Orthorhombic Al4CS4 from first principles

This crystal was derived from Al4CO4 (Cmc21) by replacing O by S.

Method
We optimised the atoms and lattice with plane-wave HSE06 in our DFT code, keeping the symmetry. We then ran G0W0@r2SCAN (VASP) on the result. For comparison we relaxed it with r2SCAN (our DFT code).

Computing times, on virtual CPUs of a shared AMD EPYC server
Method | k-points | One run
HSE06 (our DFT code) | 3×3×2 | 98 s on 1 CPU
r2SCAN (our DFT code) | 4×4×2 | 60 s on 1 CPU
r2SCAN+rVV10 (our DFT code) | 4×4×2 | 36 s on 1 CPU
rMS-RPBEl (VASP) | 4×4×2 | not given
DD-RSH-CAM (VASP) | 2×2×1 | not given
G0W0@r2SCAN (VASP) | 3×3×1 | not given
evGW0@r2SCAN (VASP) | 3×3×1 | not given
One run is the wall time to compute the 18-atom cell from scratch, at fixed geometry with those k-points, plus any analysis of its bands, orbitals and charges, which differs between methods. One run of DD-RSH-CAM (VASP) leaves out the run for its permittivity. Semilocal runs correct the energies, forces and stresses of HSE06 (our DFT code) for a coarse k-mesh, and a single run's time leaves them out.

The G0W0@r2SCAN gap is rough, as its basis and k-mesh aren't fully converged. The formation energy's elemental references include diamond-cubic C and the S8 molecule. The HSE06 k-mesh is coarse, which can put its gap about 0.05 eV off.

Structure
data_Al4CS4
_symmetry_space_group_name_H-M 'Cmc21'
_symmetry_Int_Tables_number 36
_cell_length_a 6.79
_cell_length_b 10.092
_cell_length_c 10.386
_cell_angle_alpha 90
_cell_angle_beta 90
_cell_angle_gamma 90
loop_
_atom_site_label
_atom_site_fract_x
_atom_site_fract_y
_atom_site_fract_z
C1 0 0.1869 0.823
S1 0 0.1667 0.1794
S2 0 0.4408 0.3129
S3 0.2769 0.4005 0.0173
Al1 0 0.0683 0.9757
Al2 0 0.6405 0.4077
Al3 0.2532 0.3281 0.223

Properties
Band gap (eV): HSE06 gives 3.54, G0W0@r2SCAN gives 4.03, r2SCAN gives 2.98
Formation energy (eV/atom): HSE06 gives −0.896, r2SCAN gives −0.960
Volume per atom (Å³): HSE06 gives 19.77, r2SCAN gives 19.78
Harmonic-mean electron mass (m_e): r2SCAN gives 0.346

In HSE06 the gap is indirect. The self-consistent evGW0@r2SCAN in the program VASP gives a band gap of 4.12 eV.

Stability
At 0 K, HSE06 finds no imaginary vibration at the zone centre, though the machine-learned potential MACE-MPA-0+D3(BJ) finds it unstable, with imaginary vibration at the zone centre (down to 30i cm⁻¹).